Relaxed structures: V4GaSiN2

In V4GaSiN2, every V atom was replaced by Ti, Nb or Ta. Each began in the structure of V4GaSiN2, and the atoms and the lattice relaxed within its symmetry.

Ti4GaSiN2 (P-6m2), relaxed in PBEsol:
{"group": "P-6m2", "cell": {"a": 2.967, "c": 12.961}, "sites": [["Ga", "1e", "2/3", "1/3", 0], ["N", "2h", "1/3", "2/3", 0.2541], ["Si", "1b", 0, 0, 0.5], ["Ti", "2g", 0, 0, 0.1668], ["Ti", "2i", "2/3", "1/3", 0.345]]}

Nb4GaSiN2 (P-6m2), relaxed in PBEsol:
{"group": "P-6m2", "cell": {"a": 3.156, "c": 12.689}, "sites": [["Ga", "1e", "2/3", "1/3", 0], ["N", "2h", "1/3", "2/3", 0.2564], ["Nb", "2g", 0, 0, 0.1673], ["Nb", "2i", "2/3", "1/3", 0.349], ["Si", "1b", 0, 0, 0.5]]}

Ta4GaSiN2 (P-6m2), relaxed in PBEsol:
{"group": "P-6m2", "cell": {"a": 2.982, "c": 13.781}, "sites": [["Ga", "1e", "2/3", "1/3", 0], ["N", "2h", "1/3", "2/3", 0.2564], ["Si", "1b", 0, 0, 0.5], ["Ta", "2g", 0, 0, 0.1592], ["Ta", "2i", "2/3", "1/3", 0.353]]}

Ta4GaSiN2 (P-6m2), held on the lattice of V4GaSiN2, relaxed in r2SCAN:
{"group": "P-6m2", "cell": {"a": 2.903, "c": 12.357}, "sites": [["Ga", "1e", "2/3", "1/3", 0], ["N", "2h", "1/3", "2/3", 0.2553], ["Si", "1b", 0, 0, 0.5], ["Ta", "2g", 0, 0, 0.1552], ["Ta", "2i", "2/3", "1/3", 0.356]]}

Ta4GaSiN2 (P-6m2), held on the lattice of V4GaSiN2, relaxed in PBEsol:
{"group": "P-6m2", "cell": {"a": 2.89, "c": 12.296}, "sites": [["Ga", "1e", "2/3", "1/3", 0], ["N", "2h", "1/3", "2/3", 0.2548], ["Si", "1b", 0, 0, 0.5], ["Ta", "2g", 0, 0, 0.1554], ["Ta", "2i", "2/3", "1/3", 0.3549]]}
